Computed properties of Tl5Br4I (I4/mmm)

The starting structure is a calculated one from the Alexandria database (agm003652349).

VASP relaxed the cell in r2SCAN, with PBE PAW potentials (Br, I, Tl_d), a 450 eV cutoff, Gaussian smearing of 0.02 eV. That geometry also served for the hybrid HSE06 (VASP). A copy was also relaxed with PBEsol (Quantum ESPRESSO).

Computing times, on virtual CPUs of a shared Intel Xeon server
Method | k-points | One run
r2SCAN (VASP) | 5×5×5 | not given
PBEsol (Quantum ESPRESSO) | 5×5×5 | 3.3 min on 8 CPUs
HSE06 (VASP) | 3×3×3 | not given
One run is the wall time to compute the 10-atom cell from scratch, at fixed geometry with those k-points, plus any analysis of its bands, orbitals and charges, which differs between methods.

Spin-orbit coupling is left out of the properties listed below, though the crystal holds I and Tl. The formation energy's elemental references include the Br2 molecule and the I2 molecule.

Band gap (eV): r2SCAN gives 2.13, HSE06 gives 2.46, PBEsol gives 1.48
Formation energy (eV/atom): r2SCAN gives −1.018, PBEsol gives −0.859
Volume per atom (Å³): r2SCAN gives 38.69, PBEsol gives 36.26
Harmonic-mean electron mass (m_e): r2SCAN gives 0.352
Harmonic-mean hole mass (m_e): r2SCAN gives 0.39

In r2SCAN the gap is direct; the valence edge is mainly I p and Tl s; the conduction edge is mainly Tl p.

At 0 K, PBEsol in the program VASP finds a vibration that is very soft or unstable.

{"space_group": "I4/mmm (No. 139)", "abc_angstrom": [4.788, 4.788, 33.754], "angles": [90, 90, 90], "sites": [["Br", "4e", 0, 0, 0.1004], ["Br", "4e", 0, 0, 0.2979], ["I", "2b", 0, 0, 0.5], ["Tl", "2a", 0, 0, 0], ["Tl", "4e", 0, 0, 0.1998], ["Tl", "4e", 0, 0, 0.3963]]}